Relaxed structures: Hg3Zn2Se5

In Hg3Zn2Se5, one Hg atom in 9 (site 2 of 3) was replaced by Li, Cd or Bi. All runs used one cell of 30 atoms, in which the atoms and the lattice relaxed.

Li substituting for Hg (site 2 of 3) in Hg3Zn2Se5 (Cm), 1 in 9, relaxed in r2SCAN:
30
Lattice="-6.9597 -6.2223 -0.0334 -6.9597 6.2223 -0.0334 5.0187 0 -8.9872" pbc="T T T"
Se 0.445 -2.074 -8.569
Se -6.54 0 -8.575
Se 0.445 2.074 -8.569
Hg -5.676 -2.092 -7.124
Hg -5.676 2.092 -7.124
Hg 1.094 0 -7.002
Se -3.072 -1.934 -6.94
Se 3.787 0 -6.948
Se -3.072 1.934 -6.94
Hg -2.516 -4.08 -5.546
Li -2.479 0 -5.45
Hg -2.516 4.08 -5.546
Se -6.921 -2.082 -4.761
Se -6.921 2.082 -4.761
Se -0.08 0 -4.682
Zn -6.337 -4.181 -3.561
Zn -6.337 4.181 -3.561
Zn -6.323 0 -3.544
Se -3.9 0 -3.384
Se -3.908 -4.149 -3.256
Se -3.908 4.149 -3.256
Hg -3.181 -1.995 -1.842
Hg -10.107 0 -1.801
Hg -3.181 1.995 -1.842
Se -7.505 -4.148 -1.375
Se -7.482 0 -1.371
Se -7.505 4.148 -1.375
Zn -6.98 -2.092 -0.104
Zn -0.023 0 -0.093
Zn -6.98 2.092 -0.104

Li substituting for Hg (site 2 of 3) in Hg3Zn2Se5 (Cm), 1 in 9, relaxed in PBEsol:
30
Lattice="-6.9056 -6.1834 -0.0335 -6.9056 6.1834 -0.0335 4.9792 0 -8.9219" pbc="T T T"
Se 0.443 -2.059 -8.503
Se -6.485 0 -8.515
Se 0.443 2.059 -8.503
Hg -5.638 -2.075 -7.082
Hg -5.638 2.075 -7.082
Hg 1.096 0 -6.96
Se -3.051 -1.915 -6.883
Se 3.761 0 -6.884
Se -3.051 1.915 -6.883
Hg -2.495 -4.05 -5.503
Hg -2.495 4.05 -5.503
Li -2.453 0 -5.405
Se -6.866 -2.07 -4.734
Se -0.075 0 -4.653
Se -6.866 2.07 -4.734
Zn -6.287 -4.153 -3.536
Zn -6.276 0 -3.519
Zn -6.287 4.153 -3.536
Se -3.865 0 -3.358
Se -3.871 -4.12 -3.231
Se -3.871 4.12 -3.231
Hg -3.161 -1.985 -1.826
Hg -10.034 0 -1.798
Hg -3.161 1.985 -1.826
Se -7.452 -4.122 -1.366
Se -7.429 0 -1.361
Se -7.452 4.122 -1.366
Zn -6.93 -2.079 -0.103
Zn -0.027 0 -0.089
Zn -6.93 2.079 -0.103

Cd substituting for Hg (site 2 of 3) in Hg3Zn2Se5 (Cm), 1 in 9, relaxed in r2SCAN:
30
Lattice="-6.9973 -6.297 -0.0123 -6.9973 6.297 -0.0123 5.0731 0 -9.0141" pbc="T T T"
Se 0.471 -2.102 -8.585
Se -6.532 0 -8.592
Se 0.471 2.102 -8.585
Hg -5.803 -2.099 -7.121
Hg 1.173 0 -7.106
Hg -5.803 2.099 -7.121
Se -3.128 -2.08 -6.988
Se 3.851 0 -6.983
Se -3.128 2.08 -6.988
Hg -2.497 -4.196 -5.506
Cd -2.507 0 -5.487
Hg -2.497 4.196 -5.506
Se -6.942 -2.101 -4.721
Se 0.032 0 -4.708
Se -6.942 2.101 -4.721
Zn -6.363 -4.202 -3.521
Zn -6.363 0 -3.521
Zn -6.363 4.202 -3.521
Se -3.93 0 -3.257
Se -3.931 -4.2 -3.247
Se -3.931 4.2 -3.247
Hg -3.145 -2.1 -1.808
Hg -10.143 0 -1.813
Hg -3.145 2.1 -1.808
Se -7.52 -4.198 -1.343
Se -7.519 0 -1.345
Se -7.52 4.198 -1.343
Zn -6.99 -2.1 -0.105
Zn 0.004 0 -0.092
Zn -6.99 2.1 -0.105

Cd substituting for Hg (site 2 of 3) in Hg3Zn2Se5 (Cm), 1 in 9, relaxed in PBEsol:
30
Lattice="-6.9543 -6.2437 -0.0161 -6.9543 6.2437 -0.0161 5.037 0 -8.9689" pbc="T T T"
Se -6.494 0 -8.559
Se 0.465 -2.084 -8.546
Se 0.465 2.084 -8.546
Hg -5.761 -2.08 -7.1
Hg 1.179 0 -7.083
Hg -5.761 2.08 -7.1
Se -3.112 -2.064 -6.947
Se 3.828 0 -6.935
Se -3.112 2.064 -6.947
Hg -2.481 -4.158 -5.467
Cd -2.487 0 -5.456
Hg -2.481 4.158 -5.467
Se -6.897 -2.083 -4.715
Se 0.038 0 -4.7
Se -6.897 2.083 -4.715
Zn -6.332 -4.166 -3.509
Zn -6.331 0 -3.509
Zn -6.332 4.166 -3.509
Se -3.908 -4.163 -3.232
Se -3.906 0 -3.244
Se -3.908 4.163 -3.232
Hg -3.134 -2.08 -1.8
Hg -10.091 0 -1.811
Hg -3.134 2.08 -1.8
Se -7.484 -4.162 -1.341
Se -7.484 0 -1.344
Se -7.484 4.162 -1.341
Zn -6.952 -2.081 -0.106
Zn -0.003 0 -0.088
Zn -6.952 2.081 -0.106

Bi substituting for Hg (site 2 of 3) in Hg3Zn2Se5 (Cm), 1 in 9, relaxed in r2SCAN:
30
Lattice="-7.0646 -6.2841 -0.1307 -7.0646 6.2841 -0.1307 4.9699 0 -9.0285" pbc="T T T"
Se -6.708 0 -8.868
Se 0.244 -1.959 -8.618
Se 0.244 1.959 -8.618
Hg -6.316 -2.131 -7.365
Hg -6.316 2.131 -7.365
Se -3.523 -2.237 -7.258
Se -3.523 2.237 -7.258
Se -10.236 0 -7.185
Hg 1.25 0 -7.021
Bi -2.439 0 -6.034
Hg -2.637 -4.138 -5.525
Hg -2.637 4.138 -5.525
Se -7.11 -2.123 -4.844
Se -7.11 2.123 -4.844
Se 0.184 0 -4.591
Zn -6.408 0 -3.731
Zn -6.386 -4.161 -3.587
Zn -6.386 4.161 -3.587
Se -3.924 0 -3.545
Se -3.972 -4.096 -3.24
Se -3.972 4.096 -3.24
Hg -10.178 0 -2.131
Hg -3.182 -1.947 -1.791
Hg -3.182 1.947 -1.791
Se -7.577 0 -1.529
Se -7.596 -4.205 -1.446
Se -7.596 4.205 -1.446
Zn -7.096 -2.087 -0.255
Zn -14.065 0 -0.347
Zn -7.096 2.087 -0.255

Bi substituting for Hg (site 2 of 3) in Hg3Zn2Se5 (Cm), 1 in 9, relaxed in PBEsol:
30
Lattice="-7.0069 -6.2564 -0.1283 -7.0069 6.2564 -0.1283 4.9309 0 -8.9448" pbc="T T T"
Se -6.662 0 -8.769
Se 0.254 -1.958 -8.552
Se 0.254 1.958 -8.552
Hg -6.22 -2.127 -7.3
Hg -6.22 2.127 -7.3
Se -3.484 -2.243 -7.172
Se -3.484 2.243 -7.172
Se -10.181 0 -7.108
Hg 1.2 0 -6.98
Bi -2.392 0 -5.965
Hg -2.599 -4.137 -5.477
Hg -2.599 4.137 -5.477
Se -7.048 -2.11 -4.805
Se -7.048 2.11 -4.805
Se 0.187 0 -4.546
Zn -6.359 0 -3.694
Zn -6.341 -4.131 -3.55
Zn -6.341 4.131 -3.55
Se -3.888 0 -3.502
Se -3.939 -4.091 -3.211
Se -3.939 4.091 -3.211
Hg -10.116 0 -2.078
Hg -3.159 -1.959 -1.803
Hg -3.159 1.959 -1.803
Se -7.528 0 -1.508
Se -7.549 -4.186 -1.426
Se -7.549 4.186 -1.426
Zn -13.969 0 -0.332
Zn -7.041 -2.075 -0.248
Zn -7.041 2.075 -0.248
